Monoclinic CaCu3Si2Ge2O12 from first principles

This crystal was modelled from CaCu3Ge4O12 (Im-3) by replacing 50% of the Ge by Si in an ordered pattern.

Structure relaxed by HSE06 in our DFT code. Relaxed separately: r2SCAN (our DFT code).

Computing times, on virtual CPUs of a shared AMD EPYC server
Method | k-points | One run
HSE06 (our DFT code) | 3×3×3 | 78 s on 2 CPUs
r2SCAN (our DFT code) | 4×4×4 | 94 s on 1 CPU
r2SCAN+rVV10 (our DFT code) | 4×4×4 | 48 s on 2 CPUs
B3LYP (our DFT code) | 3×3×3 | 80 s on 2 CPUs
PBEsol+DMFT (w2dynamics) | 6×6×6 | not given
One run is the wall time to compute the 20-atom cell from scratch, at fixed geometry with those k-points, plus any analysis of its bands, orbitals and charges, which differs between methods. Semilocal runs correct the energies, forces and stresses of HSE06 (our DFT code) and B3LYP (our DFT code) for a coarse k-mesh, and a single run's time leaves them out. DMFT's k-points and times are for primitive cells, which can have fewer atoms, and one run covers its bands and all the iterations of its loop.

The HSE06 k-mesh is coarse, which can put its gap about 0.05 eV off. Bulk CaCu3Si2Ge2O12 was computed with parallel spins. At its relaxed geometry under PBEsol, the lower of two antiparallel starts ends within 15 meV per magnetic atom, so the true order is left open.

data_CaCu3Si2Ge2O12
_symmetry_space_group_name_H-M 'C2/m'
_symmetry_Int_Tables_number 12
_cell_length_a 9.988
_cell_length_b 7.08
_cell_length_c 7.066
_cell_angle_alpha 90
_cell_angle_beta 134.96
_cell_angle_gamma 90
loop_
_atom_site_label
_atom_site_fract_x
_atom_site_fract_y
_atom_site_fract_z
O1 0.1906 0 0.4875
O2 0.811 0 0.1101
O3 0.0085 0.2977 0.1983
O4 0.298 0.19 0.3061
Ca1 0 0 0
Cu1 0 0.5 0
Cu2 0 0.5 0.5
Cu3 0 0 0.5
Si1 0.25 0.25 0.5
Ge1 0.25 0.25 0

Band gap (eV): HSE06 gives 4.19, r2SCAN gives 1.84
Formation energy (eV/atom): HSE06 gives −1.832, r2SCAN gives −1.932
Spin moment per atom (μB): HSE06 gives 0.15, r2SCAN gives 0.15
Volume per atom (Å³): HSE06 gives 8.84, r2SCAN gives 8.87

LDA in the program VASP disagrees on the band gap, giving 0.64 eV. GAM typically makes a semiconductor's gap 0.7 eV too narrow. GAM in the program VASP disagrees on the band gap, giving 0.72 eV. Dynamical mean-field theory (PBEsol+DMFT in w2dynamics; U = 9.4 eV and J = 0.98 eV on Cu d; a static U of 8 eV on O p) describes the paramagnet at 600 K. Such results depend on U and J, and a gap is typically 0.6 eV off. The paramagnet is an insulator, whose states are 44% Cu d just below the gap and 85% just above. It has a gap of about 3.6 eV and unscreened d moments of up to 0.9 μB.

At 0 K, PBEsol in our DFT code finds no imaginary vibration at the zone centre. Its HSE06 energy of mixing from CaCu3Ge4O12 and CaCu3Si4O12 in the Im-3 structure is +8 meV/atom.